Relaxed structures: Nb2O3

In Nb2O3, every Nb atom was replaced by Ru or Ta. Each began in the structure of Nb2O3, and the atoms and the lattice relaxed within its symmetry.

Nb2O3 (C2/c), relaxed in PBEsol (our DFT code):
{"group": "C2/c", "cell": {"a": 9.22, "b": 5.216, "c": 5.173, "beta": 116.76}, "sites": [["Nb", "8f", 0.0834, 0.2107, 0.0323], ["O", "4e", 0, 0.4509, 0.25], ["O", "8f", 0.1794, 0.1356, 0.737]]}

Nb2O3 (C2/c), relaxed in LDA (VASP):
{"group": "C2/c", "cell": {"a": 9.213, "b": 5.227, "c": 5.19, "beta": 116.69}, "sites": [["Nb", "8f", 0.0838, 0.2112, 0.0331], ["O", "4e", 0, 0.452, 0.25], ["O", "8f", 0.1792, 0.1365, 0.7354]]}

Nb2O3 (C2/c), relaxed in SCAN+rVV10 (VASP):
{"group": "C2/c", "cell": {"a": 9.32, "b": 5.222, "c": 5.16, "beta": 116.94}, "sites": [["Nb", "8f", 0.0836, 0.2095, 0.0328], ["O", "4e", 0, 0.4497, 0.25], ["O", "8f", 0.1802, 0.1358, 0.7393]]}

Ru2O3 (C2/c), unstable to distortion according to a learned potential, relaxed in PBEsol (our DFT code):
{"group": "C2/c", "cell": {"a": 9.001, "b": 4.827, "c": 5.641, "beta": 123.17}, "sites": [["O", "4e", 0, 0.4274, 0.25], ["O", "8f", 0.1716, 0.0937, 0.7752], ["Ru", "8f", 0.0876, 0.2391, 0.0264]]}

Ru2O3 (C2/c), unstable to distortion according to a learned potential, relaxed in LDA (VASP):
{"group": "C2/c", "cell": {"a": 8.942, "b": 4.782, "c": 5.62, "beta": 123.14}, "sites": [["O", "4e", 0, 0.4272, 0.25], ["O", "8f", 0.1715, 0.0943, 0.7756], ["Ru", "8f", 0.0874, 0.2391, 0.0266]]}

Ta2O3 (C2/c), relaxed in LDA (VASP):
{"group": "C2/c", "cell": {"a": 9.237, "b": 5.205, "c": 5.104, "beta": 116.66}, "sites": [["O", "4e", 0, 0.4547, 0.25], ["O", "8f", 0.1819, 0.1371, 0.7402], ["Ta", "8f", 0.0839, 0.2104, 0.0355]]}

Ta2O3 (C2/c), relaxed in SCAN+rVV10 (VASP):
{"group": "C2/c", "cell": {"a": 9.377, "b": 5.225, "c": 5.095, "beta": 116.65}, "sites": [["O", "4e", 0, 0.4522, 0.25], ["O", "8f", 0.1836, 0.1367, 0.7432], ["Ta", "8f", 0.0837, 0.2082, 0.0348]]}

Ru2O3 (C2/c), held on the lattice of Nb2O3, relaxed in PBEsol (our DFT code):
{"group": "C2/c", "cell": {"a": 9.22, "b": 5.216, "c": 5.173, "beta": 116.76}, "sites": [["O", "4e", 0, 0.4369, 0.25], ["O", "8f", 0.1626, 0.0914, 0.7206], ["Ru", "8f", 0.1124, 0.2537, 0.0289]]}

Ru2O3 (C2/c), held on the lattice of Nb2O3, relaxed in LDA (VASP):
{"group": "C2/c", "cell": {"a": 9.214, "b": 5.227, "c": 5.19, "beta": 116.69}, "sites": [["O", "4e", 0, 0.439, 0.25], ["O", "8f", 0.1617, 0.0899, 0.7217], ["Ru", "8f", 0.1124, 0.2537, 0.0286]]}
